Relaxed structures: TiTaAl4

A uniaxial stress strained TiTaAl4 along [010]. Positive strain is tensile. Indices refer to the conventional cell of the ordered crystal (Imma). On the tetragonal axes of the simpler crystal in which Ti and Ta aren't told apart, [010] is of the type <100>. The atoms and the rest of the lattice relaxed, so that the only stress is the imposed one.

TiTaAl4 (Imma), -1.5% uniaxial strain along [010], relaxed in PBEsol (VASP):
{"group": "Imma", "cell": {"a": 3.874, "b": 3.947, "c": 24.467}, "sites": [["Al", "4e", 0, 0.25, 0.1272], ["Al", "4e", 0, 0.25, 0.2881], ["Al", "4e", 0, 0.25, 0.4623], ["Al", "4e", 0, 0.25, 0.6267], ["Ta", "4e", 0, 0.25, 0.9509], ["Ti", "4e", 0, 0.25, 0.7966]]}

TiTaAl4 (Imma), +1.5% uniaxial strain along [010], relaxed in PBEsol (VASP):
{"group": "Imma", "cell": {"a": 3.913, "b": 3.992, "c": 24.263}, "sites": [["Al", "4e", 0, 0.25, 0.038], ["Al", "4e", 0, 0.25, 0.2116], ["Al", "4e", 0, 0.25, 0.3762], ["Al", "4e", 0, 0.25, 0.8769], ["Ta", "4e", 0, 0.25, 0.7019], ["Ti", "4e", 0, 0.25, 0.547]]}

TiTaAl4 (Imma), +3% uniaxial strain along [010], relaxed in PBEsol (VASP):
{"group": "Imma", "cell": {"a": 3.897, "b": 4.051, "c": 24.166}, "sites": [["Al", "4e", 0, 0.25, 0.3767], ["Al", "4e", 0, 0.25, 0.538], ["Al", "4e", 0, 0.25, 0.7113], ["Al", "4e", 0, 0.25, 0.8759], ["Ta", "4e", 0, 0.25, 0.2025], ["Ti", "4e", 0, 0.25, 0.0471]]}

TiTaAl4 (Imma), +3% uniaxial strain along [010], other dimensions held, relaxed in PBEsol (VASP):
{"group": "Imma", "cell": {"a": 3.929, "b": 4.051, "c": 24.365}, "sites": [["Al", "4e", 0, 0.25, 0.3766], ["Al", "4e", 0, 0.25, 0.5379], ["Al", "4e", 0, 0.25, 0.7116], ["Al", "4e", 0, 0.25, 0.8757], ["Ta", "4e", 0, 0.25, 0.2024], ["Ti", "4e", 0, 0.25, 0.0473]]}
